V2TiMoSi4 (Pmm2)

The starting structure is that of TiSi (Pmm2), with 1/2 of the Ti replaced by V and 1/4 of the Ti replaced by Mo in one ordered arrangement.

How was it computed?
PBEsol: plane-wave DFT (our DFT code), gave the structure
HSE06: hybrid DFT (our DFT code), relaxed for itself
MACE-MPA-0: machine-learned potential, relaxed for itself
SOGGA: plane-wave DFT (VASP), relaxed for itself

Computing times, on virtual CPUs of a shared AMD EPYC server
Method | k-points | One run
PBEsol (our DFT code) | 12×5×8 | 45 s on 1 CPU
SOGGA (VASP) | 12×5×8 | not given
TPSS (VASP) | 12×5×8 | not given
HSE06 (our DFT code) | 10×4×7 | 78 s on 4 CPUs
MACE-MPA-0 | n/a | under 1 s on 1 CPU
One run is the wall time to compute the 8-atom cell from scratch, at fixed geometry with those k-points, plus any analysis of its bands, orbitals and charges, which differs between methods.

HSE06 tends to make a metal's bands too wide and its moments too large, so a GGA is often nearer to measurement. SOGGA is a GGA for solids, which keeps the gradient expansion to second order. The density of states is a broadened average over interpolated bands, and can be 20% or more from the value at the Fermi level itself.

What does the calculation predict?
Property | Method and value
Formation energy (eV/atom) | PBEsol gives −0.416, HSE06 gives −0.372, MACE-MPA-0 gives −0.318, SOGGA gives −0.491
Volume per atom (Å³) | PBEsol gives 13.67, HSE06 gives 13.66, MACE-MPA-0 gives 13.80, SOGGA gives 13.55
Bulk modulus (GPa) | PBEsol gives 179
Density of states at E_F (states/eV per atom) | PBEsol gives 0.65, HSE06 gives 0.33, SOGGA gives 0.64
Shear modulus (GPa) | PBEsol gives 41
Debye temperature from elasticity (K) | PBEsol gives 388

It has no band gap in PBEsol. It has none in HSE06 either. The hybrid HISS in our DFT code has no result, as it relaxes the crystal to another structure.

What is known of its stability?
At 0 K, PBEsol in the program VASP finds no imaginary vibration at the zone centre, though MACE-MPA-0 finds it unstable, with imaginary vibration at the zone centre (down to 129i cm⁻¹).

Where are the atoms?
The crystal is orthorhombic, Pmm2 (No. 25), with a = 2.897 Å, b = 7.849 Å, c = 4.808 Å. Its sites are Si 2g (0, 0.244, 0.631), 2h (1/2, 0.250, 0.128); Ti 1d (1/2, 1/2, 0.474); V 1b (0, 1/2, 0.970), 1c (1/2, 0, 0.470); Mo 1a (0, 0, 0.973).